Orthorhombic InSnSb2 from first principles

InSnSb2 was modelled from AuSnSb2 (P2/m) by replacing Au by In.

Method
The geometry is from PBEsol (our DFT code, 420 eV cutoff) under symmetry constraints. Values from the hybrid HSE06 (our DFT code), the machine-learned potential PET-MAD-S 1.6 and r2SCAN (VASP) follow a separate relaxation.

Computing times, on virtual CPUs of a shared AMD EPYC server
Method | k-points | One run
PBEsol (our DFT code) | 8×9×8 | 32 s on 1 CPU
r2SCAN (VASP) | 8×9×8 | not given
mBEEF (VASP) | 8×9×8 | not given
HSE06 (our DFT code) | 7×7×7 | 34 s on 4 CPUs
HISS (our DFT code) | 7×7×7 | 34 s on 4 CPUs
RPA@r2SCAN (VASP) | n/a | not given
PET-MAD-S 1.6 | n/a | under 1 s on 1 CPU
One run is the wall time to compute the 4-atom cell from scratch, at fixed geometry with those k-points, plus any analysis of its bands, orbitals and charges, which differs between methods. The RPA's time for a cell covers about twenty starts of its program, on the primitive cell and several k-meshes, which count as one run.

A machine-learned potential finds that this structure, once disturbed, distorts and gains at least 28 meV per atom. The Fermi velocity is from interpolated bands, which at times puts it 10 to 20% too low. HSE06 tends to make a metal's bands too wide and its moments too large, so a GGA is often nearer to measurement. The density of states is a broadened average over interpolated bands, and can be 20% or more from the value at the Fermi level itself.

Structure
The crystal is orthorhombic, Cmmm (No. 65), with a = 6.012 Å, b = 8.592 Å, c = 4.326 Å. Its sites are Sn 2b (0, 1/2, 0); Sb 4j (0, 0.249, 1/2); In 2a (0, 0, 0).

Properties
Formation energy (eV/atom): PBEsol gives 0.015, HSE06 gives 0.060, PET-MAD-S 1.6 gives 0.038, r2SCAN gives 0.029
Volume per atom (Å³): PBEsol gives 27.94, HSE06 gives 28.46, PET-MAD-S 1.6 gives 28.61, r2SCAN gives 28.72
Density of states at E_F (states/eV per atom): PBEsol gives 0.59, HSE06 gives 0.53, r2SCAN gives 0.58
Highest phonon at Γ (cm⁻¹): PBEsol gives 136, HSE06 gives 130, PET-MAD-S 1.6 gives 126, r2SCAN gives 133
Mean Fermi velocity (10⁵ m/s): PBEsol gives 8.4, HSE06 gives 8.2, r2SCAN gives 8.4

It has no band gap in PBEsol. It has none in HSE06 or HISS either.

Stability
At 0 K, PBEsol finds it unstable, with imaginary vibration at the zone centre (down to 26i cm⁻¹), though local-orbital LDA in the program SIESTA finds no imaginary vibration at the zone centre. The RPA's numerical error is about 5 meV per atom in a crystal with a clear gap and 15 in one without, or at times three times that, so it doesn't resolve smaller differences. In RPA@r2SCAN (VASP), at the PBEsol geometry and so with some strain energy, this crystal's formation energy from the elements is 0.039 eV/atom.